Crystal record: VWRhPt (Pmmm)

The starting structure is a calculated one from the Alexandria database (agm005213984).

r2SCAN: meta-GGA DFT (our DFT code), gave the structure
HSE06: hybrid DFT (our DFT code), relaxed for itself

Computing times, on virtual CPUs of a shared AMD EPYC server
Method | k-points | One run
r2SCAN (our DFT code) | 10×10×10 | 50 s on 1 CPU
revTPSS (VASP) | 10×10×10 | not given
HSE06 (our DFT code) | 8×8×8 | 25 s on 4 CPUs
HSE12s (our DFT code) | 8×8×8 | 32 s on 4 CPUs
PBEsol+DMFT (w2dynamics) | 12×12×12 | not given
One run is the wall time to compute the 4-atom cell from scratch, at fixed geometry with those k-points, plus any analysis of its bands, orbitals and charges, which differs between methods. DMFT's k-points and times are for primitive cells, which can have fewer atoms, and one run covers its bands and all the iterations of its loop.

The plasma energy is the unscreened one, from the bands' slopes on the Fermi surface, which was sampled on a fine grid of its own, and not on the k-mesh. It is not the plasmon's energy, which is shifted by transitions between bands. Among metals that have been measured, Drude fits to optical data mostly come within 10% of such values for simple and noble metals. They are up to about 40% lower for transition metals and their compounds, and lower still for strongly correlated ones. The mean over directions is a root mean square. Spin-orbit coupling can matter with Pt and W: in tests on metals with 5d elements, it lowered the plasma energy by 5% typically and 17% at most. The resistivity is only the part that phonons cause in a perfect, ordered crystal, by the Boltzmann equation with harmonic phonons and no thermal expansion. In tests, half of 74 compounds measured 1.1 to 2 times r2SCAN's value, or 1.2 to 2.1 times PBEsol's, in part from their defects. A quarter measured more, carbides often several times as much, and a few about a third less than was computed. Spin-orbit coupling is left out, and can matter with Pt or W: in tests with Ta, W, Re, Ir and Pt, leaving it out put the resistivity 4 to 36% low. The mean over directions is the inverse of the mean conductivity, and is near a polycrystal's value. HSE06 tends to make a metal's bands too wide and its moments too large, so a GGA is often nearer to measurement.

Property | Method and value
Formation energy (eV/atom) | r2SCAN gives −0.373, HSE06 gives −0.440
Volume per atom (Å³) | r2SCAN gives 14.29, HSE06 gives 14.13
Resistivity from phonons at 300 K (mean over directions), in μΩ cm | r2SCAN gives 10.4
Drude plasma energy (mean over directions), in eV | r2SCAN gives 6.16

It has no band gap in r2SCAN, and the states at the Fermi level are mainly V d and W d. It has none in HSE06 or HSE12s either. Dynamical mean-field theory (PBEsol+DMFT in w2dynamics; U = 4.5 eV and J = 0.67 eV on Rh d; U = 4.9 eV and J = 0.64 eV on V d) describes the paramagnet at 600 K. Such results depend on U and J. The paramagnet is a Fermi liquid. It has a mass enhancement of 1.1 and no large unscreened d moment.

At 0 K, r2SCAN finds no imaginary vibration in a supercell of 192 atoms.

{"space_group": "Pmmm (No. 47)", "abc_angstrom": [3.793, 3.849, 3.916], "angles": [90, 90, 90], "sites": [["V", "1a", 0, 0, 0], ["Rh", "1g", 0, 0.5, 0.5], ["W", "1f", 0.5, 0.5, 0], ["Pt", "1d", 0.5, 0, 0.5]]}